TiMoReTe6 (P3m1)

TiMoReTe6 was modelled from TiMoReSe6 (P3m1; itself made from MoSe2 by substitution) by replacing Se by Te.

How was it computed?
Our DFT code relaxed the cell in r2SCAN+rVV10, with our DFT code's soft PAW datasets, plane waves to 500 eV, Gaussian smearing of 0.1 eV. That geometry also served for the hybrid HSE06 (our DFT code). A copy was also relaxed with rVV10 (our DFT code).

Computing times, on virtual CPUs of a shared AMD EPYC server
Method | k-points | One run
r2SCAN+rVV10 (our DFT code) | 10×10×2 | 94 s on 1 CPU
r2SCAN+rVV10 (VASP) | 10×10×2 | not given
rVV10 (our DFT code) | 10×10×2 | 63 s on 1 CPU
r2SCAN-L (VASP) | 10×10×2 | not given
LAK (VASP) | 10×10×2 | not given
HSE06 (our DFT code) | 10×10×2 | 1.7 min on 8 CPUs
One run is the wall time to compute the 9-atom cell from scratch, at fixed geometry with those k-points, plus any analysis of its bands, orbitals and charges, which differs between methods.

A machine-learned potential finds that this structure, once disturbed, distorts and gains at least 31 meV per atom. HSE06 tends to make a metal's bands too wide and its moments too large, so a GGA is often nearer to measurement. The density of states is a broadened average over interpolated bands, and can be 20% or more from the value at the Fermi level itself.

What does the calculation predict?
Property | r2SCAN+rVV10 | HSE06 | rVV10
Formation energy (eV/atom) | −0.282 | n/a | −0.154
Volume per atom (Å³) | 26.34 | n/a | 27.16
Density of states at E_F (states/eV per atom) | 0.36 | 0.24 | 0.50

It has no band gap in r2SCAN+rVV10, and the states at the Fermi level are mainly Re d and Ti d. It has none in HSE06 either. With 14×14×3 k-points in place of 10×10×2, r2SCAN+rVV10 gives a density of states at E_F of 0.39 states/eV per atom.

Where are the atoms?
The crystal is trigonal (P3m1). Its primitive cell in JSON:
{"lattice_angstrom": [[3.6507, 0.0, 0.0], [-1.8254, 3.1616, 0.0], [0.0, 0.0, 20.5407]], "species": ["Ti", "Te", "Te", "Te", "Te", "Te", "Te", "Mo", "Re"], "fractional": [[0.3333, 0.6667, 0.331], [0.0, 0.0, 0.4173], [0.0, 0.0, 0.2437], [0.6667, 0.3333, 0.7534], [0.6667, 0.3333, 0.5825], [0.3333, 0.6667, 0.0828], [0.3333, 0.6667, 0.9206], [0.0, 0.0, 0.6682], [0.6667, 0.3333, 0.0015]]}